Relaxed structures: Hg2ZnSTe2

Films of Hg2ZnSTe2 with (11-20) faces were cut to different thicknesses. Each has the bulk's composition, and bare surfaces. Indices refer to the conventional cell of the ordered crystal (P3m1). The in-plane lattice was held at the bulk's, and all atoms relaxed.

Hg2ZnSTe2 (P3m1), relaxed in r2SCAN (VASP):
{"group": "P3m1", "cell": {"a": 4.391, "c": 10.737}, "sites": [["Hg", "1b", "1/3", "2/3", 0.3201], ["Hg", "1c", "2/3", "1/3", 0.6936], ["S", "1a", 0, 0, 0.765], ["Te", "1b", "1/3", "2/3", 0.0601], ["Te", "1c", "2/3", "1/3", 0.4308], ["Zn", "1a", 0, 0, 0.9805]]}

The (11-20) surface of Hg2ZnSTe2 (P3m1), 4.4 Å film, relaxed in r2SCAN (VASP):
12
Lattice="10.7369 0 0 0 7.6052 0 0 0 15.1772" pbc="T T F"
Te 6.064 6.456 6.053
Te 9.903 1.54 6.285
S 2.396 3.951 6.528
Hg 7.313 1.077 7.22
Hg 3.568 6.118 7.175
Zn 0.282 3.674 7.294
Zn 0.282 7.476 7.883
Hg 3.568 2.316 8.003
Hg 7.313 4.88 7.958
S 2.396 0.148 8.649
Te 9.903 5.342 8.892
Te 6.064 2.653 9.125

The (11-20) surface of Hg2ZnSTe2 (P3m1), 4.4 Å film, relaxed in PBEsol (GPAW):
12
Lattice="10.6417 0 0 0 7.5317 0 0 0 15.1772" pbc="T T F"
Te 6.011 6.403 6.066
Te 9.817 1.516 6.281
S 2.382 3.909 6.511
Hg 7.25 1.076 7.222
Hg 3.527 6.057 7.176
Zn 0.278 3.633 7.292
Zn 0.278 7.398 7.885
Hg 3.527 2.291 8.002
Hg 7.25 4.842 7.955
S 2.382 0.144 8.667
Te 9.817 5.282 8.896
Te 6.011 2.638 9.112

The (11-20) surface of Hg2ZnSTe2 (P3m1), 6.5 Å film, relaxed in r2SCAN (VASP):
18
Lattice="10.7369 0 0 0 7.6052 0 0 0 17.3545" pbc="T T F"
Te 6.141 6.293 6.11
Te 10.14 1.317 6.363
S 2.444 3.876 6.511
Hg 7.447 1.032 6.851
Hg 3.534 6.098 6.973
Zn 0.271 3.656 7.055
S 2.48 0.118 8.677
Zn 0.14 0.194 8.677
Te 6.051 2.638 8.677
Hg 3.219 2.671 8.677
Te 9.832 5.304 8.677
Hg 6.903 5.374 8.677
Zn 0.271 3.656 10.3
Hg 3.534 6.098 10.381
Hg 7.447 1.032 10.503
S 2.444 3.876 10.844
Te 10.14 1.317 10.991
Te 6.141 6.293 11.245

The (11-20) surface of Hg2ZnSTe2 (P3m1), 6.5 Å film, relaxed in PBEsol (GPAW):
18
Lattice="10.6417 0 0 0 7.5317 0 0 0 17.3545" pbc="T T F"
Te 6.093 6.226 6.133
Te 10.042 1.292 6.371
S 2.435 3.833 6.514
Hg 7.365 1.025 6.875
Hg 3.505 6.047 6.996
Zn 0.27 3.607 7.07
S 2.451 0.127 8.677
Zn 0.116 0.215 8.677
Hg 3.177 2.648 8.677
Te 5.993 2.63 8.677
Hg 6.885 5.315 8.677
Te 9.755 5.261 8.677
Zn 0.27 3.607 10.285
Hg 3.505 6.047 10.358
Hg 7.365 1.025 10.48
S 2.435 3.833 10.84
Te 10.042 1.292 10.983
Te 6.093 6.226 11.221

The (11-20) surface of Hg2ZnSTe2 (P3m1), 8.7 Å film, relaxed in r2SCAN (VASP):
24
Lattice="10.7369 0 0 0 7.6052 0 0 0 19.5317" pbc="T T F"
Te 6.015 6.403 5.965
Te 10.097 1.34 6.309
S 2.468 3.959 6.499
Hg 7.429 0.998 6.98
Zn 0.335 3.602 7.145
Hg 3.542 6.181 7.212
Hg 7.161 5.06 8.105
Hg 3.387 2.42 8.236
Zn 0.144 0.136 8.509
Te 9.919 5.238 8.772
S 2.445 0.118 8.853
Te 6.11 2.571 8.859
S 2.445 3.921 10.679
Te 6.11 6.373 10.673
Te 9.919 1.435 10.759
Zn 0.144 3.939 11.023
Hg 3.387 6.222 11.295
Hg 7.161 1.258 11.426
Hg 3.542 2.378 12.32
Zn 0.335 7.404 12.387
Hg 7.429 4.801 12.552
S 2.468 0.157 13.033
Te 10.097 5.142 13.222
Te 6.015 2.6 13.567

The (11-20) surface of Hg2ZnSTe2 (P3m1), 8.7 Å film, relaxed in PBEsol (GPAW):
24
Lattice="10.6417 0 0 0 7.5317 0 0 0 19.5317" pbc="T T F"
Te 5.985 6.306 6.003
Te 10.018 1.301 6.334
S 2.465 3.883 6.532
Hg 7.363 0.973 6.977
Zn 0.33 3.55 7.164
Hg 3.514 6.095 7.2
Hg 7.075 5.103 8.247
Hg 3.313 2.468 8.417
Zn 0.127 0.14 8.547
Te 6.067 2.558 8.832
Te 9.84 5.185 8.785
S 2.431 0.097 8.852
Te 9.84 1.419 10.747
S 2.431 3.863 10.68
Te 6.067 6.324 10.7
Zn 0.127 3.906 10.985
Hg 3.313 6.234 11.115
Hg 7.075 1.337 11.285
Hg 3.514 2.329 12.332
Zn 0.33 7.315 12.368
Hg 7.363 4.739 12.555
S 2.465 0.118 13
Te 10.018 5.066 13.198
Te 5.985 2.54 13.528
